Orthorhombic Sr4AuAg3 from first principles

This crystal was built from Sr4AuZn3 (Pmm2) by replacing Zn by Ag.

r2SCAN: meta-GGA DFT (our DFT code), gave the structure
HSE06: hybrid DFT (our DFT code), relaxed for itself
PBEsol: plane-wave DFT (our DFT code), relaxed for itself
SevenNet-0: machine-learned potential, relaxed for itself

Computing times, on virtual CPUs of a shared AMD EPYC server
Method | k-points | One run
r2SCAN (our DFT code) | 8×8×3 | 2 min on 1 CPU
PBEsol (our DFT code) | 8×8×3 | 98 s on 1 CPU
SCAN+rVV10 (VASP) | 8×8×3 | not given
r2SCAN+rVV10 (our DFT code) | 8×8×3 | 70 s on 1 CPU
HSE06 (our DFT code) | 7×7×3 | 74 s on 6 CPUs
HSE12 (our DFT code) | 7×7×3 | 73 s on 6 CPUs
SevenNet-0 | n/a | under 1 s on 1 CPU
One run is the wall time to compute the 8-atom cell from scratch, at fixed geometry with those k-points, plus any analysis of its bands, orbitals and charges, which differs between methods.

r2SCAN: This metal's shear constants change too much with the k-mesh or smearing to give. HSE06 tends to make a metal's bands too wide and its moments too large, so a GGA is often nearer to measurement. The density of states is a broadened average over interpolated bands, and can be 20% or more from the value at the Fermi level itself.

data_Sr4AuAg3
_symmetry_space_group_name_H-M 'Pmm2'
_symmetry_Int_Tables_number 25
_cell_length_a 4.43
_cell_length_b 4.741
_cell_length_c 11.82
_cell_angle_alpha 90
_cell_angle_beta 90
_cell_angle_gamma 90
loop_
_atom_site_label
_atom_site_fract_x
_atom_site_fract_y
_atom_site_fract_z
Ag1 0 0.5 0.578
Ag2 0.5 0 0.2152
Ag3 0.5 0.5 0.0776
Sr1 0 0 0.0025
Sr2 0 0.5 0.2875
Sr3 0.5 0 0.5127
Sr4 0.5 0.5 0.7862
Au1 0 0 0.7212

Property | r2SCAN | HSE06 | PBEsol | SevenNet-0
Formation energy (eV/atom) | −0.425 | −0.389 | −0.393 | −0.447
Volume per atom (Å³) | 31.03 | 32.18 | 29.74 | 31.90
Bulk modulus (GPa) | 33 | n/a | 35 | 30
Density of states at E_F (states/eV per atom) | 0.60 | 0.45 | 0.60 | n/a
Highest phonon at Γ (cm⁻¹) | n/a | n/a | 128 | 99

It has no band gap in r2SCAN. It has none in HSE06 or HSE12 either. Local-orbital vdW-DF2 in the program SIESTA disagrees on the formation energy, giving −0.609 eV/atom.

At 0 K, PBEsol finds no imaginary vibration at the zone centre.